Relaxed structures: Al2Cu

The amount of Ta in Al2Cu was varied, by putting it in place of one Cu atom in cells of 48, 24 and 12 atoms. In each cell the atoms and the lattice relaxed.

Al2Cu (I4/mcm), relaxed in LAK (VASP):
{"group": "I4/mcm", "cell": {"a": 6.05, "c": 4.797}, "sites": [["Al", "8h", 0.1579, 0.3421, 0.5], ["Cu", "4a", 0, 0, 0.25]]}

Ta substituting for Cu in Al2Cu (I4/mcm), 6.25% Ta, relaxed in r2SCAN (our DFT code):
{"group": "I422", "cell": {"a": 12.123, "c": 9.61}, "sites": [["Al", "16k", 0.0785, 0.1703, 0.125], ["Al", "16k", 0.0795, 0.3286, 0.8729], ["Al", "16k", 0.0808, 0.3318, 0.3734], ["Al", "16k", 0.0835, 0.1793, 0.6268], ["Cu", "2a", 0, 0, 0], ["Cu", "4c", 0, 0.5, 0], ["Cu", "4d", 0, 0.5, 0.25], ["Cu", "4e", 0, 0, 0.2446], ["Cu", "8g", 0.2464, 0.2464, 0], ["Cu", "8j", 0.2482, 0.2518, 0.25], ["Ta", "2b", 0, 0, 0.5]]}

Ta substituting for Cu in Al2Cu (I4/mcm), 6.25% Ta, relaxed in PBEsol (our DFT code):
{"group": "I422", "cell": {"a": 12.12, "c": 9.639}, "sites": [["Al", "16k", 0.0786, 0.1705, 0.6248], ["Al", "16k", 0.0795, 0.3286, 0.3729], ["Al", "16k", 0.0807, 0.3314, 0.8735], ["Al", "16k", 0.0832, 0.1786, 0.1269], ["Cu", "2b", 0, 0, 0.5], ["Cu", "4c", 0, 0.5, 0], ["Cu", "4d", 0, 0.5, 0.25], ["Cu", "4e", 0, 0, 0.2558], ["Cu", "8g", 0.2465, 0.2465, 0.5], ["Cu", "8j", 0.2485, 0.2515, 0.75], ["Ta", "2a", 0, 0, 0]]}

Ta substituting for Cu in Al2Cu (I4/mcm), 12.5% Ta, relaxed in r2SCAN (our DFT code):
{"group": "I422", "cell": {"a": 8.579, "c": 9.782}, "sites": [["Al", "16k", 0.0817, 0.2517, 0.8721], ["Al", "16k", 0.1008, 0.2589, 0.3707], ["Cu", "2a", 0, 0, 0], ["Cu", "4c", 0, 0.5, 0], ["Cu", "4d", 0, 0.5, 0.25], ["Cu", "4e", 0, 0, 0.2453], ["Ta", "2b", 0, 0, 0.5]]}

Ta substituting for Cu in Al2Cu (I4/mcm), 12.5% Ta, relaxed in PBEsol (our DFT code):
{"group": "I422", "cell": {"a": 8.574, "c": 9.802}, "sites": [["Al", "16k", 0.0836, 0.2521, 0.8728], ["Al", "16k", 0.099, 0.2582, 0.3705], ["Cu", "2a", 0, 0, 0], ["Cu", "4c", 0, 0.5, 0], ["Cu", "4d", 0, 0.5, 0.25], ["Cu", "4e", 0, 0, 0.2445], ["Ta", "2b", 0, 0, 0.5]]}

Ta substituting for Cu in Al2Cu (I4/mcm), 25% Ta, relaxed in r2SCAN (our DFT code):
{"group": "P422", "cell": {"a": 6.066, "c": 5.069}, "sites": [["Al", "8p", 0.1657, 0.3509, 0.7711], ["Cu", "1a", 0, 0, 0], ["Cu", "1c", 0.5, 0.5, 0], ["Cu", "1d", 0.5, 0.5, 0.5], ["Ta", "1b", 0, 0, 0.5]]}

Ta substituting for Cu in Al2Cu (I4/mcm), 25% Ta, relaxed in PBEsol (our DFT code):
{"group": "P422", "cell": {"a": 6.064, "c": 5.067}, "sites": [["Al", "8p", 0.1655, 0.3505, 0.7694], ["Cu", "1a", 0, 0, 0], ["Cu", "1c", 0.5, 0.5, 0], ["Cu", "1d", 0.5, 0.5, 0.5], ["Ta", "1b", 0, 0, 0.5]]}

Ta substituting for Cu in Al2Cu (I4/mcm), 25% Ta, relaxed in LAK (VASP):
{"group": "P422", "cell": {"a": 6.103, "c": 5.097}, "sites": [["Al", "8p", 0.1646, 0.3524, 0.7732], ["Cu", "1a", 0, 0, 0], ["Cu", "1c", 0.5, 0.5, 0], ["Cu", "1d", 0.5, 0.5, 0.5], ["Ta", "1b", 0, 0, 0.5]]}
